Relaxed structures: GaP

One point defect at a time was put into GaP: P vacancy; Ga-on-P antisite; Li interstitial. The perfect cell has 28 atoms. Its lattice was held, and the atoms relaxed.

A neutral P vacancy in GaP (R-3m), 28-atom cell, spin-polarized, relaxed in PBE (VASP):
{"group": "R3", "cell": {"a": 10.277, "c": 19.305}, "sites": [["Ga", "3a", 0, 0, 0.4369], ["Ga", "3a", 0, 0, 0.5653], ["Ga", "9b", 0.0449, 0.2216, 0.1007], ["Ga", "9b", 0.0502, 0.2373, 0.2312], ["Ga", "9b", 0.1456, 0.7139, 0.4347], ["Ga", "9b", 0.1524, 0.7103, 0.5655], ["P", "3a", 0, 0, 0.037], ["P", "9b", 0.0488, 0.2423, 0.7249], ["P", "9b", 0.0508, 0.2431, 0.6103], ["P", "9b", 0.1428, 0.7166, 0.0601], ["P", "9b", 0.1429, 0.7188, 0.9454]]}

A neutral Ga-on-P antisite in GaP (R-3m), 28-atom cell, spin-polarized, relaxed in PBE (VASP):
{"group": "R3", "cell": {"a": 10.277, "c": 19.305}, "sites": [["Ga", "3a", 0, 0, 0.4352], ["Ga", "3a", 0, 0, 0.5644], ["Ga", "3a", 0, 0, 0.9437], ["Ga", "9b", 0.0484, 0.2415, 0.2315], ["Ga", "9b", 0.0485, 0.2392, 0.1039], ["Ga", "9b", 0.1376, 0.7157, 0.5618], ["Ga", "9b", 0.1411, 0.7164, 0.4344], ["P", "3a", 0, 0, 0.0628], ["P", "9b", 0.0488, 0.2382, 0.6108], ["P", "9b", 0.0495, 0.2388, 0.7247], ["P", "9b", 0.1441, 0.7144, 0.9417], ["P", "9b", 0.1441, 0.7156, 0.0557]]}

A neutral Li interstitial in GaP (R-3m), 28-atom cell, relaxed in PBE (VASP):
{"group": "R3", "cell": {"a": 10.277, "c": 19.305}, "sites": [["Ga", "3a", 0, 0, 0.4365], ["Ga", "3a", 0, 0, 0.5644], ["Ga", "9b", 0.044, 0.2366, 0.1035], ["Ga", "9b", 0.0482, 0.2394, 0.2312], ["Ga", "9b", 0.1313, 0.7181, 0.4349], ["Ga", "9b", 0.1412, 0.7157, 0.5653], ["Li", "3a", 0, 0, 0.8097], ["P", "3a", 0, 0, 0.059], ["P", "3a", 0, 0, 0.9434], ["P", "9b", 0.0468, 0.2366, 0.6098], ["P", "9b", 0.0479, 0.2361, 0.7255], ["P", "9b", 0.1439, 0.7148, 0.9414], ["P", "9b", 0.1504, 0.7219, 0.0564]]}
